Relaxed structures: Ta3Au

In Ta3Au, every Ta atom was replaced by V, Zr or Nb. Each began in the structure of Ta3Au, and the atoms and the lattice relaxed within its symmetry.

V3Au (Pm-3n), relaxed in PBE:
{"group": "Pm-3n", "cell": {"a": 4.87}, "sites": [["Au", "2a", 0, 0, 0], ["V", "6c", 0, 0.5, 0.25]]}

Zr3Au (Pm-3n), relaxed in PBE:
{"group": "Pm-3n", "cell": {"a": 5.522}, "sites": [["Au", "2a", 0, 0, 0], ["Zr", "6c", 0, 0.5, 0.25]]}

Zr3Au (Pm-3n), held on the lattice of Ta3Au, relaxed in PBE:
{"group": "Pm-3n", "cell": {"a": 5.239}, "sites": [["Au", "2a", 0, 0, 0], ["Zr", "6c", 0, 0.5, 0.25]]}
